Relaxed structures from a DFT study of Hf on As's site in As2Se3 (P21/c)

They can include metastable forms and reference structures, such as a clean host or a free molecule. Learned potentials proposed many of the starting structures, and made any amorphous part.

A periodic cell (As23HfSe36, charge +1), relaxed in r2SCAN+rVV10:
60
Lattice="0 9.9959 0 0.1042 0 12.0943 12.9675 0 0.0064" pbc="T T T"
As 3.751 6.753 0.136
As 12.439 6.785 0.111
As 8.142 6.76 0.159
Se 0.108 8.834 1.169
Se 4.426 8.8 1.174
Se 8.783 8.816 1.189
Se 10.577 2.018 1.444
Se 2.024 2.023 1.48
Se 6.259 2.028 1.49
Se 10.926 5.942 1.823
Se 2.236 5.945 1.867
Se 6.609 5.93 1.873
As 10.38 8.062 2.845
As 5.984 8.042 2.86
As 1.65 8.064 2.863
As 9.18 3.011 3.136
As 0.504 2.943 3.18
As 4.874 3.08 3.21
Se 4.322 0.946 4.201
Se 12.736 0.866 4.221
Se 8.792 0.899 4.36
Se 0.238 7.036 4.573
Se 4.598 7.023 4.589
Se 8.927 7.15 4.592
Se 10.745 4.03 4.689
Se 2.022 3.768 4.868
Se 6.514 3.838 4.859
Hf 10.925 1.839 5.809
As 2.774 1.753 5.911
As 7.035 1.79 5.937
As 5.997 8.229 6.2
As 1.649 8.251 6.171
As 10.342 8.27 6.229
Se 2.298 6.192 7.211
Se 6.665 6.18 7.242
Se 11.022 6.194 7.209
Se 8.636 2.837 7.481
Se 4.191 3.005 7.473
Se 12.563 2.821 7.552
Se 0.158 9.097 7.912
Se 4.468 9.086 7.897
Se 8.823 9.072 7.958
As 8.228 6.935 8.921
As 3.863 6.965 8.888
As 12.574 6.971 8.913
As 2.824 1.979 9.219
As 7.055 1.86 9.294
As 11.3 1.877 9.386
Se 6.572 4.057 10.195
Se 10.731 4.045 10.283
Se 2.276 4.085 10.255
Se 6.822 7.943 10.636
Se 2.475 7.992 10.616
Se 11.136 7.995 10.603
Se 4.457 1.194 10.848
Se 13.031 1.207 10.941
Se 8.547 1.135 11.008
As 5.023 3.264 11.934
As 9.198 3.247 11.979
As 0.736 3.259 11.958

A periodic cell (As23HfSe36, charge -1), relaxed in r2SCAN+rVV10:
60
Lattice="0 9.9959 0 0.1042 0 12.0943 12.9675 0 0.0064" pbc="T T T"
As 7.901 6.747 0.034
As 3.771 6.796 0.14
As 12.381 6.777 0.059
Se 8.645 8.771 1.129
Se 0.048 8.792 1.173
Se 4.338 8.829 1.25
Se 10.579 2.034 1.44
Se 6.287 2.059 1.509
Se 1.993 1.984 1.561
Se 10.851 5.874 1.732
Se 2.218 5.892 1.807
Se 6.427 5.849 1.922
As 10.235 7.986 2.735
As 1.631 7.993 2.823
As 5.928 7.981 2.886
As 9.251 3.195 3.14
As 4.913 3.114 3.228
As 0.429 2.827 3.295
Se 12.763 0.713 4.309
Se 4.408 0.96 4.28
Se 8.812 1.053 4.256
Se 0.3 6.899 4.543
Se 8.849 7.083 4.521
Se 4.561 7.034 4.659
Se 2.011 3.717 4.899
Se 10.782 3.798 4.871
Se 6.536 3.897 4.854
As 7.145 1.841 5.919
As 10.483 8.212 5.934
Hf 10.964 1.462 6.035
As 2.818 1.733 5.951
As 1.677 8.17 6.116
As 5.983 8.279 6.215
Se 10.849 6.239 7.246
Se 2.273 6.164 7.26
Se 6.708 6.267 7.363
Se 9.347 9.743 7.359
Se 12.656 2.817 7.503
Se 4.173 3.034 7.53
Se 8.619 3.06 7.485
Se 0.106 9.119 7.769
Se 4.436 9.086 7.9
As 3.863 6.96 8.911
As 12.465 7.038 8.86
As 8.217 7.035 9.014
As 7.129 2.035 9.234
As 11.417 1.926 9.349
As 2.8 2.019 9.281
Se 2.215 4.105 10.334
Se 10.86 4.081 10.268
Se 6.574 4.152 10.269
Se 2.47 8.009 10.621
Se 6.685 8.036 10.611
Se 11.086 8.053 10.589
Se 0.106 1.153 10.942
Se 4.395 1.194 10.906
Se 8.614 1.194 10.914
As 9.29 3.262 11.944
As 0.704 3.189 12.037
As 5.025 3.249 11.967

A periodic cell (As23HfSe36, charge -3), relaxed in r2SCAN+rVV10:
60
Lattice="0 9.9959 0 0.1042 0 12.0943 12.9675 0 0.0064" pbc="T T T"
As 12.296 6.732 0.121
As 3.769 6.801 0.123
As 7.979 6.772 0.095
Se 0.039 8.771 1.164
Se 4.379 8.818 1.244
Se 8.594 8.804 1.214
Se 6.32 2.015 1.507
Se 10.663 1.966 1.489
Se 1.994 1.966 1.556
Se 2.234 5.884 1.8
Se 6.427 5.814 1.886
Se 10.8 5.886 1.85
As 1.602 7.982 2.82
As 5.948 7.93 2.899
As 10.204 8.02 2.858
As 4.943 3.06 3.218
As 9.312 3.125 3.176
As 0.487 2.9 3.265
Se 12.784 0.757 4.33
Se 4.433 0.913 4.327
Se 8.86 0.991 4.315
Se 0.238 6.916 4.524
Se 8.867 7.19 4.634
Se 4.527 7.022 4.656
Se 6.562 3.856 4.831
Se 2.082 3.751 4.854
Se 10.789 3.772 4.909
As 2.813 1.737 5.948
As 7.206 1.813 5.943
Hf 11.033 1.399 6.124
As 1.553 8.289 6.095
As 10.712 8.36 6.053
As 5.929 8.316 6.199
Se 2.157 6.237 7.267
Se 6.634 6.264 7.309
Se 8.686 3.107 7.443
Se 10.871 6.086 7.383
Se 12.732 2.874 7.503
Se 4.193 3.058 7.496
Se 9.405 9.732 7.483
Se 12.859 9.178 7.58
Se 4.384 9.102 7.883
As 3.786 6.94 8.879
As 12.391 6.718 8.961
As 8.207 6.854 8.952
As 7.195 2.144 9.229
As 2.836 2.055 9.26
As 11.444 2.059 9.332
Se 2.264 4.139 10.317
Se 6.679 4.25 10.297
Se 10.861 4.178 10.351
Se 11.012 7.915 10.637
Se 2.438 7.995 10.624
Se 6.744 7.954 10.6
Se 0.106 1.184 10.907
Se 4.45 1.22 10.862
Se 8.641 1.171 10.872
As 0.747 3.188 12.036
As 5.088 3.244 11.981
As 9.36 3.183 12.015

A periodic cell (As23HfSe36, charge -2, atomic moments summing to 0.6 μB), relaxed in r2SCAN+rVV10:
60
Lattice="0 9.9959 0 0.1042 0 12.0943 12.9675 0 0.0064" pbc="T T T"
As 3.757 6.8 0.131
As 7.919 6.759 0.065
As 12.357 6.77 0.082
Se 0.051 8.789 1.18
Se 4.341 8.826 1.248
Se 8.623 8.787 1.162
Se 6.285 2.041 1.5
Se 10.603 2.012 1.459
Se 1.995 1.98 1.557
Se 2.213 5.885 1.804
Se 10.838 5.884 1.768
Se 6.414 5.838 1.909
As 1.614 7.979 2.84
As 10.234 8.008 2.772
As 5.918 7.964 2.894
As 9.247 3.178 3.138
As 4.908 3.096 3.216
As 0.469 2.866 3.281
Se 8.786 1.038 4.25
Se 12.702 0.709 4.334
Se 4.422 0.937 4.288
Se 0.272 6.886 4.547
Se 8.868 7.145 4.566
Se 4.534 7.027 4.662
Se 6.523 3.892 4.837
Se 2.048 3.736 4.871
Se 10.737 3.817 4.871
As 2.815 1.724 5.938
As 7.142 1.835 5.915
Hf 10.943 1.463 6.035
As 10.566 8.25 5.98
As 1.619 8.198 6.129
As 5.95 8.299 6.208
Se 2.247 6.167 7.267
Se 10.854 6.152 7.323
Se 6.68 6.27 7.343
Se 9.362 9.739 7.379
Se 12.682 2.791 7.49
Se 4.184 3.028 7.506
Se 8.621 3.076 7.462
Se 13.026 9.075 7.774
Se 4.403 9.089 7.888
As 3.837 6.941 8.904
As 12.442 6.916 8.892
As 8.206 6.978 8.992
As 7.14 2.057 9.223
As 2.805 2.034 9.26
As 11.422 1.965 9.336
Se 2.237 4.13 10.303
Se 10.853 4.111 10.283
Se 6.604 4.171 10.274
Se 2.451 8.002 10.617
Se 6.698 8.009 10.613
Se 11.069 8.012 10.604
Se 0.105 1.171 10.928
Se 4.403 1.201 10.883
Se 8.621 1.184 10.89
As 0.735 3.195 12.031
As 5.036 3.245 11.962
As 9.317 3.23 11.965

A periodic cell (As23HfSe36, atomic moments summing to 0.6 μB), relaxed in r2SCAN+rVV10:
60
Lattice="0 9.9959 0 0.1042 0 12.0943 12.9675 0 0.0064" pbc="T T T"
As 12.389 6.767 0.05
As 3.764 6.789 0.124
As 8.028 6.806 0.121
Se 0.056 8.79 1.151
Se 4.348 8.846 1.202
Se 8.727 8.842 1.159
Se 10.596 2.022 1.456
Se 6.269 2.05 1.512
Se 1.959 1.99 1.56
Se 10.868 5.877 1.745
Se 2.233 5.899 1.806
Se 6.522 5.961 1.86
As 1.632 8.007 2.81
As 10.31 7.991 2.767
As 5.947 8.082 2.848
As 4.878 3.082 3.234
As 9.284 3.144 3.187
As 0.39 2.815 3.308
Se 4.34 0.961 4.249
Se 12.759 0.69 4.322
Se 8.819 1.011 4.304
Se 0.288 6.914 4.525
Se 8.875 7.063 4.502
Se 4.599 7.06 4.605
Se 1.977 3.728 4.899
Se 10.809 3.721 4.929
Se 6.509 3.869 4.863
As 7.143 1.839 5.939
As 2.777 1.751 5.954
As 10.452 8.203 5.96
Hf 10.976 1.37 6.106
As 1.653 8.2 6.092
As 5.987 8.306 6.192
Se 2.26 6.189 7.226
Se 10.913 6.224 7.223
Se 6.722 6.282 7.26
Se 12.647 2.827 7.512
Se 4.159 3.028 7.522
Se 8.612 3.043 7.506
Se 9.287 9.643 7.45
Se 0.087 9.174 7.75
Se 4.437 9.096 7.888
As 3.846 6.973 8.878
As 12.481 7.079 8.851
As 8.197 6.942 8.999
As 7.122 2 9.241
As 2.771 2.023 9.269
As 11.399 1.945 9.352
Se 2.209 4.109 10.33
Se 6.526 4.11 10.256
Se 10.826 4.092 10.28
Se 2.471 8.005 10.602
Se 6.734 8.002 10.609
Se 11.091 8.059 10.59
Se 4.372 1.201 10.898
Se 8.613 1.19 10.929
Se 13.05 1.178 10.954
As 0.691 3.214 12.038
As 4.997 3.244 11.968
As 9.285 3.252 11.975

A periodic cell (As23HfSe36, charge +1), relaxed in r2SCAN+rVV10:
60
Lattice="0 9.9959 0 0.1042 0 12.0943 12.9675 0 0.0064" pbc="T T T"
As 12.499 6.682 0.191
As 3.839 6.751 0.169
As 8.15 6.773 0.164
Se 0.192 8.759 1.159
Se 4.474 8.822 1.189
Se 8.844 8.813 1.194
Se 1.846 2.023 1.414
Se 10.552 2.047 1.477
Se 6.218 2.071 1.465
Se 2.342 5.903 1.895
Se 6.632 5.939 1.874
Se 10.95 5.902 1.907
As 1.731 8.025 2.87
As 6.049 8.061 2.865
As 10.42 8.053 2.863
As 9.089 3.096 3.149
As 0.496 3.038 3.168
As 4.847 3.094 3.24
Se 8.488 0.936 4.076
Se 12.884 0.889 4.117
Se 4.293 0.944 4.202
Se 0.334 6.982 4.586
Se 4.686 7.04 4.622
Se 9.013 7.088 4.62
Se 2.11 3.804 4.807
Se 6.434 3.842 4.924
Se 10.634 3.755 4.872
As 11.251 1.624 5.758
As 7.087 1.731 5.87
As 2.716 1.751 5.879
As 1.717 8.195 6.21
As 10.546 8.204 6.168
As 6.043 8.318 6.202
Se 2.421 6.142 7.231
Se 6.922 6.343 7.249
Se 11.008 6.14 7.266
Se 12.558 2.677 7.498
Se 4.109 2.932 7.529
Se 8.548 2.96 7.562
Se 4.53 9.082 7.94
Se 9.08 9.296 7.875
Se 0.219 8.993 7.962
As 3.957 6.946 8.916
As 12.614 6.863 8.942
As 8.413 7.175 8.97
Hf 10.855 1.769 9.216
As 2.717 1.892 9.233
As 6.995 2.004 9.217
Se 1.996 3.975 10.205
Se 6.486 4.104 10.234
Se 10.723 4.083 10.209
Se 2.535 7.932 10.635
Se 6.889 8.05 10.647
Se 11.215 7.889 10.661
Se 12.695 1.032 10.827
Se 4.332 1.186 10.902
Se 8.675 1.168 10.86
As 0.465 3.089 11.872
As 4.919 3.264 11.94
As 9.262 3.259 11.972

A periodic cell (As23HfSe36, charge -1), relaxed in r2SCAN+rVV10:
60
Lattice="0 9.9959 0 0.1042 0 12.0943 12.9675 0 0.0064" pbc="T T T"
As 3.784 6.739 0.188
As 8.005 6.723 0.172
As 12.388 6.702 0.203
Se 0.122 8.774 1.178
Se 8.69 8.795 1.19
Se 1.874 1.962 1.311
Se 4.375 8.791 1.256
Se 6.326 2.031 1.44
Se 10.592 2.049 1.443
Se 2.252 5.888 1.893
Se 6.495 5.858 1.981
Se 10.875 5.94 1.953
As 1.664 8.013 2.881
As 5.961 7.995 2.926
As 10.287 8.108 2.865
As 0.603 2.995 3.087
As 9.169 3.105 3.132
As 4.971 3.038 3.224
Se 12.958 0.894 4.095
Se 8.613 0.954 4.134
Se 4.495 0.883 4.299
Se 0.275 6.952 4.6
Se 4.587 7.053 4.696
Se 8.949 7.254 4.719
Se 2.227 3.742 4.753
Se 10.754 3.868 4.782
Se 6.545 3.849 4.873
As 11.342 1.746 5.735
As 2.812 1.708 5.861
As 7.213 1.748 5.914
As 1.673 8.158 6.209
As 10.591 8.385 6.197
As 5.988 8.298 6.273
Se 2.333 6.112 7.255
Se 10.903 6.252 7.262
Se 12.676 2.779 7.449
Se 6.695 6.23 7.368
Se 4.145 2.931 7.516
Se 8.645 3.118 7.554
Se 9.375 9.629 7.9
Se 0.195 8.994 7.989
Se 4.446 9.04 7.977
Hf 10.852 1.649 8.911
As 3.89 6.884 8.949
As 8.224 6.829 9.043
As 12.493 6.859 8.966
As 2.77 1.878 9.235
As 7.093 2.152 9.212
Se 2.033 3.947 10.19
Se 10.827 4.018 10.153
Se 6.574 4.215 10.309
Se 12.651 0.992 10.718
Se 2.47 7.911 10.66
Se 6.776 7.927 10.671
Se 11.071 7.859 10.676
Se 8.778 1.247 10.786
Se 4.414 1.164 10.869
As 0.403 3.034 11.768
As 9.363 3.336 11.921
As 4.992 3.217 11.969

A periodic cell (As23HfSe36, charge -3), relaxed in r2SCAN+rVV10:
60
Lattice="0 9.9959 0 0.1042 0 12.0943 12.9675 0 0.0064" pbc="T T T"
As 3.7 6.757 0.123
As 8.084 6.78 0.08
As 12.344 6.954 0.109
Se 4.406 8.761 1.225
Se 8.625 8.84 1.196
Se 0.027 8.978 1.236
Se 2.039 2.023 1.453
Se 6.353 2.023 1.454
Se 10.66 1.893 1.579
Se 6.565 5.776 1.754
Se 2.101 5.937 1.782
Se 10.813 5.997 1.784
As 10.209 8.066 2.85
As 5.954 7.846 2.86
As 1.554 8.032 2.851
As 4.941 3.213 3.066
As 9.123 2.913 3.175
As 0.711 2.987 3.217
Se 8.436 0.758 4.208
Se 0.12 0.898 4.267
Se 4.729 0.661 4.635
Se 4.538 6.877 4.569
Se 0.184 6.985 4.56
Se 8.866 6.955 4.563
Se 6.469 3.798 4.738
Se 2.392 3.731 4.813
Se 10.72 3.7 4.807
As 6.722 1.492 5.755
As 11.437 1.69 5.931
As 2.906 1.707 5.987
As 10.22 8.29 6.142
As 5.959 8.14 6.153
As 1.593 8.247 6.162
Se 10.881 6.245 7.215
Se 6.572 6.015 7.317
Se 2.183 6.157 7.266
Se 12.661 2.975 7.528
Se 4.215 2.992 7.587
Se 8.953 3.055 7.711
Se 0.109 9.254 7.708
Se 4.436 8.993 7.838
Se 8.598 9.063 7.767
As 3.816 6.879 8.881
As 8.135 6.891 8.89
As 12.439 6.958 8.91
As 7.277 2.095 9.123
As 2.825 1.962 9.318
Hf 10.884 2.584 9.524
Se 6.679 4.149 10.218
Se 2.228 4.071 10.297
Se 11.446 4.891 10.303
Se 6.727 7.933 10.596
Se 2.459 7.999 10.599
Se 11.109 8.205 10.575
Se 8.9 1.079 10.689
Se 12.778 1.237 10.803
Se 4.497 1.211 10.885
As 9.585 3.067 11.946
As 0.601 3.178 11.911
As 5.152 3.261 11.978

A periodic cell (As23HfSe36, charge -2, atomic moments summing to 0.5 μB), relaxed in r2SCAN+rVV10:
60
Lattice="0 9.9959 0 0.1042 0 12.0943 12.9675 0 0.0064" pbc="T T T"
As 3.713 6.773 0.128
As 8.128 6.776 0.096
As 12.361 6.918 0.113
Se 4.406 8.789 1.217
Se 8.643 8.834 1.202
Se 0.054 8.952 1.22
Se 6.3 2.033 1.449
Se 2.024 2.028 1.456
Se 10.678 1.9 1.579
Se 6.57 5.837 1.766
Se 2.135 5.943 1.795
Se 10.832 5.991 1.801
As 5.961 7.906 2.857
As 1.58 8.044 2.856
As 10.245 8.067 2.856
As 4.943 3.246 3.073
As 9.148 2.909 3.173
As 0.675 3.001 3.195
Se 8.42 0.764 4.157
Se 0.095 0.912 4.248
Se 4.658 0.753 4.533
Se 4.561 6.861 4.564
Se 0.192 6.994 4.552
Se 8.902 6.973 4.573
Se 10.713 3.708 4.822
Se 2.355 3.759 4.801
Se 6.477 3.795 4.81
As 6.707 1.531 5.691
As 11.425 1.688 5.924
As 2.853 1.748 5.971
As 5.948 8.105 6.162
As 1.589 8.251 6.167
As 10.305 8.257 6.151
Se 10.916 6.2 7.214
Se 6.643 6.072 7.274
Se 2.173 6.154 7.256
Se 12.641 2.961 7.526
Se 4.185 2.976 7.588
Se 0.104 9.233 7.72
Se 8.9 3.069 7.766
Se 8.715 9.07 7.813
Se 4.434 8.983 7.854
As 3.781 6.888 8.882
As 8.215 6.945 8.888
As 12.461 6.923 8.922
As 7.255 2.033 9.16
As 2.767 1.945 9.295
Hf 10.878 2.573 9.526
Se 2.218 4.052 10.287
Se 6.629 4.069 10.268
Se 11.455 4.866 10.304
Se 6.781 7.943 10.595
Se 2.443 7.995 10.604
Se 11.13 8.178 10.584
Se 8.912 1.05 10.713
Se 12.785 1.25 10.802
Se 4.425 1.16 10.881
As 9.579 3.055 11.946
As 0.576 3.201 11.911
As 5.044 3.219 11.932

A periodic cell (As23HfSe36, atomic moments summing to 0.6 μB), relaxed in r2SCAN+rVV10:
60
Lattice="0 9.9959 0 0.1042 0 12.0943 12.9675 0 0.0064" pbc="T T T"
As 3.819 6.74 0.19
As 8.101 6.739 0.213
As 12.47 6.687 0.22
Se 0.178 8.777 1.171
Se 4.423 8.808 1.229
Se 8.787 8.816 1.193
Se 1.847 2.032 1.328
Se 6.26 2.056 1.448
Se 10.56 2.054 1.448
Se 2.307 5.908 1.914
Se 6.588 5.931 1.965
Se 10.935 5.938 1.96
As 1.713 8.036 2.888
As 6.02 8.071 2.903
As 10.375 8.106 2.877
As 0.543 3.046 3.101
As 9.132 3.102 3.135
As 4.891 3.061 3.23
Se 12.931 0.916 4.072
Se 8.545 0.955 4.104
Se 4.353 0.92 4.212
Se 0.312 6.981 4.598
Se 4.661 7.081 4.67
Se 9.003 7.21 4.687
Se 2.153 3.791 4.775
Se 10.697 3.826 4.822
Se 6.469 3.842 4.909
As 11.308 1.695 5.725
As 2.736 1.742 5.852
As 7.161 1.754 5.9
As 1.698 8.185 6.217
As 10.61 8.327 6.199
As 6.047 8.31 6.266
Se 2.384 6.132 7.238
Se 10.951 6.208 7.27
Se 6.82 6.279 7.314
Se 12.617 2.708 7.47
Se 4.111 2.921 7.508
Se 8.589 3.056 7.571
Se 9.338 9.527 7.922
Se 0.216 8.984 8.002
Se 4.504 9.054 7.978
As 3.931 6.907 8.934
Hf 10.818 1.607 8.976
As 12.556 6.838 8.962
As 8.3 6.928 9.057
As 2.727 1.869 9.219
As 7.034 2.041 9.204
Se 10.737 3.995 10.13
Se 1.987 3.942 10.163
Se 6.494 4.118 10.262
Se 11.155 7.837 10.685
Se 2.51 7.907 10.651
Se 6.813 7.928 10.696
Se 12.626 0.999 10.762
Se 8.714 1.198 10.816
Se 4.359 1.173 10.882
As 0.382 3.064 11.775
As 4.93 3.24 11.947
As 9.305 3.301 11.922

A periodic cell (As23HfSe36, charge +1), relaxed in r2SCAN+rVV10:
60
Lattice="0 9.9959 0 0.1042 0 12.0943 12.9675 0 0.0064" pbc="T T T"
As 3.76 6.769 0.133
As 8.143 6.797 0.148
As 12.469 6.825 0.143
Se 4.423 8.804 1.201
Se 8.779 8.844 1.198
Se 0.126 8.878 1.176
Se 1.902 2.066 1.422
Se 6.314 1.998 1.479
Se 10.599 2.071 1.506
Se 2.214 5.946 1.835
Se 6.608 5.922 1.837
Se 10.951 5.954 1.857
As 5.998 8.016 2.859
As 1.661 8.059 2.86
As 10.37 8.063 2.856
As 4.928 3.043 3.236
As 0.583 3.08 3.193
As 9.118 3.091 3.185
Se 8.534 0.911 4.096
Se 12.957 0.936 4.138
Se 4.411 0.913 4.267
Se 0.261 7.012 4.569
Se 4.623 6.986 4.594
Se 8.979 7.029 4.584
Se 2.241 3.812 4.809
Se 6.499 3.817 4.916
Se 10.668 3.783 4.889
As 11.303 1.649 5.768
As 7.126 1.698 5.872
As 2.805 1.772 5.912
As 1.671 8.223 6.172
As 6.018 8.224 6.18
As 10.425 8.203 6.167
Se 2.313 6.175 7.237
Se 6.761 6.224 7.263
Se 11.025 6.171 7.267
Se 12.63 2.762 7.467
Se 4.178 2.973 7.561
Se 8.605 2.986 7.57
Se 8.893 9.163 7.846
Se 0.183 9.097 7.903
Se 4.499 9.074 7.885
As 3.881 6.968 8.898
As 12.588 6.995 8.935
As 8.304 7.067 8.927
As 7.051 2.012 9.217
As 2.785 1.932 9.267
Hf 10.892 2.19 9.286
Se 2.13 4.028 10.254
Se 6.571 4.103 10.271
Se 10.679 4.386 10.422
Se 2.498 8.014 10.614
Se 6.846 8.02 10.634
Se 11.169 8.042 10.625
Se 8.847 1.184 10.765
Se 4.412 1.183 10.909
Se 12.69 1.225 10.864
As 0.547 3.229 11.927
As 5.017 3.236 11.978
As 9.237 3.224 12.049

A periodic cell (As23HfSe36, charge -1), relaxed in r2SCAN+rVV10:
60
Lattice="0 9.9959 0 0.1042 0 12.0943 12.9675 0 0.0064" pbc="T T T"
As 3.766 6.751 0.109
As 8.199 6.772 0.117
As 12.368 6.859 0.099
Se 4.455 8.769 1.195
Se 8.732 8.848 1.189
Se 0.096 8.888 1.177
Se 1.921 2.014 1.49
Se 6.276 1.961 1.532
Se 10.7 1.85 1.598
Se 2.191 5.921 1.781
Se 6.657 5.874 1.807
Se 10.866 5.97 1.814
As 1.619 8.018 2.832
As 6.051 7.966 2.839
As 10.313 8.071 2.86
As 9.196 2.911 3.16
As 0.564 3.019 3.227
As 4.907 2.982 3.28
Se 8.537 0.799 4.239
Se 0.056 0.898 4.282
Se 4.338 0.882 4.333
Se 0.211 6.972 4.52
Se 4.656 6.96 4.577
Se 8.933 7.005 4.559
Se 2.196 3.825 4.844
Se 10.662 3.708 4.893
Se 6.511 3.781 4.924
As 11.386 1.65 5.937
As 7.143 1.701 5.953
As 2.745 1.801 5.974
As 1.569 8.25 6.144
As 10.413 8.257 6.124
As 6.043 8.193 6.172
Se 2.221 6.188 7.243
Se 10.908 6.179 7.203
Se 6.78 6.196 7.256
Se 12.592 2.934 7.552
Se 4.156 3.01 7.59
Se 8.591 3.03 7.644
Se 13 9.165 7.715
Se 4.491 9.05 7.848
Se 8.885 9.151 7.835
As 3.842 6.941 8.848
As 12.436 6.862 8.924
As 8.344 7.039 8.914
As 2.759 1.969 9.29
As 7.031 2.015 9.254
Hf 10.891 2.405 9.532
Se 11.214 4.782 10.234
Se 2.17 4.049 10.329
Se 6.566 4.082 10.367
Se 2.495 7.987 10.592
Se 6.847 7.956 10.607
Se 11.117 8.126 10.586
Se 8.799 1.089 10.704
Se 12.797 1.206 10.844
Se 4.38 1.168 10.924
As 9.633 3.049 11.946
As 0.543 3.199 11.96
As 4.991 3.202 12.031

A periodic cell (As23HfSe36, charge -2, atomic moments summing to 0.6 μB), relaxed in r2SCAN+rVV10:
60
Lattice="0 9.9959 0 0.1042 0 12.0943 12.9675 0 0.0064" pbc="T T T"
As 3.716 6.748 0.158
As 12.288 6.722 0.181
As 7.975 6.775 0.163
Se 0.074 8.769 1.173
Se 8.607 8.84 1.22
Se 1.842 1.908 1.329
Se 4.324 8.784 1.258
Se 6.375 2.022 1.442
Se 10.608 2.082 1.444
Se 2.186 5.847 1.843
Se 6.439 5.834 1.934
Se 10.789 5.971 1.965
As 1.61 7.97 2.86
As 5.899 7.956 2.916
As 10.22 8.143 2.89
As 0.593 2.946 3.125
As 9.206 3.159 3.149
As 5.014 3.026 3.219
Se 12.963 0.83 4.209
Se 8.701 0.988 4.199
Se 4.572 0.859 4.368
Se 0.222 6.938 4.583
Se 2.26 3.71 4.717
Se 10.764 3.98 4.747
Se 4.521 7.011 4.681
Se 8.896 7.331 4.753
Se 6.568 3.865 4.864
As 11.405 1.844 5.818
As 2.846 1.684 5.875
As 7.25 1.778 5.93
As 1.631 8.171 6.171
As 5.894 8.325 6.235
As 10.568 8.48 6.219
Se 10.884 6.291 7.249
Se 2.246 6.111 7.256
Se 6.579 6.241 7.355
Se 12.752 2.911 7.474
Se 4.152 2.955 7.516
Se 8.677 3.191 7.543
Se 0.154 9.04 7.918
Se 4.36 9.047 7.939
Se 9.381 9.671 7.978
Hf 10.885 1.729 8.837
As 3.808 6.876 8.934
As 8.131 6.793 9.008
As 12.432 6.893 8.963
As 2.789 1.904 9.248
As 7.127 2.23 9.2
Se 2.077 3.967 10.237
Se 10.848 4.081 10.161
Se 6.58 4.281 10.328
Se 2.406 7.934 10.641
Se 6.742 7.953 10.648
Se 12.649 1.014 10.691
Se 8.814 1.312 10.748
Se 11.005 7.911 10.663
Se 4.451 1.174 10.857
As 0.415 3.02 11.784
As 9.39 3.38 11.927
As 5.024 3.208 11.998

A periodic cell (As47HfSe72, charge +1), relaxed in r2SCAN+rVV10:
120
Lattice="0.1042 9.9959 12.0943 -0.1042 9.9959 -12.0943 -12.9675 9.9959 -0.0064" pbc="T T T"
Se -2.547 12.064 -10.675
Se -6.434 15.91 -10.282
As -11.328 17.987 -9.267
As -4.002 13.075 -8.995
Se -4.611 10.906 -8.072
Se -0.202 10.872 -8.012
Se -12.747 16.964 -7.551
Se -8.411 16.982 -7.544
Se -2.448 13.744 -7.263
Se -6.641 13.811 -7.213
As -1.875 11.593 -6.39
As -6.009 11.688 -6.283
As -10.422 21.726 -6.191
As -2.586 8.202 -5.965
As -11.358 18.194 -5.94
As -7.035 18.222 -5.936
Se -2.06 6.149 -4.872
Se -10.678 16.148 -4.895
Se -6.362 16.189 -4.866
Se -2.041 16.16 -4.864
Se -0.605 12.616 -4.607
Se -8.923 12.957 -4.598
Se -9.059 22.934 -4.55
Se -4.548 12.944 -4.543
Se -4.106 9.18 -4.266
Se -12.858 19.017 -4.201
Se -8.555 19.067 -4.222
Se -4.212 19.093 -4.222
As -0.452 6.894 -3.209
As -4.709 7.068 -3.199
As -9.124 16.95 -3.217
As -4.8 16.994 -3.199
As -0.472 16.984 -3.205
As -10.332 11.946 -2.868
As -6.14 12.007 -2.891
As -6.083 21.975 -2.858
Hf -2.324 12.107 -2.771
As -10.454 21.907 -2.838
Se -2.282 4.085 -1.898
Se -10.888 14.071 -1.881
Se -11.127 24.009 -1.869
Se -6.598 14.104 -1.844
Se -2.473 14.322 -1.669
Se -1.864 7.911 -1.489
Se -6.176 8.026 -1.494
Se -10.544 17.958 -1.495
Se -6.222 17.995 -1.482
Se -1.865 18.033 -1.493
Se -4.395 11.169 -1.284
Se -0.124 1.199 -1.18
Se -8.718 11.176 -1.211
Se -0.506 11.162 -1.225
Se -8.848 21.195 -1.176
Se -4.504 21.21 -1.195
As -3.827 3.281 -0.194
As -12.428 13.255 -0.166
As -12.622 23.149 -0.155
As -8.188 23.266 -0.164
As -8.153 13.23 -0.125
As -3.914 13.214 -0.016
As -0.468 6.731 0.142
As -4.802 6.773 0.114
As -9.145 16.748 0.117
As -4.816 16.783 0.12
As -0.487 16.768 0.099
As -9.144 26.736 0.103
Se -12.793 18.799 1.146
Se -8.501 8.792 1.163
Se -4.138 8.813 1.172
Se -8.494 18.801 1.163
Se -4.148 18.827 1.158
Se -12.777 28.794 1.153
Se -11.04 12.037 1.444
Se -11.126 22.007 1.423
Se -6.768 22.043 1.427
Se -6.776 12.014 1.5
Se -2.479 12.021 1.525
Se -10.647 15.899 1.846
Se -6.315 15.913 1.842
Se -2.004 15.918 1.819
Se -10.667 25.871 1.804
Se -2.005 5.904 1.851
As -6.917 8.023 2.827
As -2.572 8.024 2.847
As -11.24 18.021 2.833
As -6.914 18.028 2.827
As -2.558 18.042 2.81
As -12.477 13.027 3.166
As -8.185 13.044 3.232
As -12.486 23.001 3.189
As -8.122 23.041 3.194
As -3.884 13.04 3.272
Se -8.766 10.912 4.203
Se -4.459 10.902 4.219
Se -0.1 10.881 4.184
Se -8.651 20.9 4.188
Se -3.995 7.003 4.558
Se -12.646 16.994 4.552
Se -8.294 17.019 4.573
Se -3.95 17.035 4.554
Se -10.885 23.762 4.843
Se -10.938 13.792 4.865
Se -6.622 13.806 4.913
Se -2.268 13.785 4.895
As -5.962 11.745 5.946
As -1.597 11.722 5.916
As -10.208 21.714 5.886
As -11.247 18.216 6.148
As -2.597 8.209 6.169
As -6.909 18.268 6.154
Se -10.581 16.172 7.207
Se -6.152 16.258 7.213
Se -0.18 12.937 7.504
Se -4.55 12.971 7.524
Se -12.754 19.084 7.861
Se -8.434 19.084 7.872
As -9.011 16.961 8.872
As -1.596 11.947 9.235
Se -6.575 14.108 10.207
Se -10.42 17.974 10.588
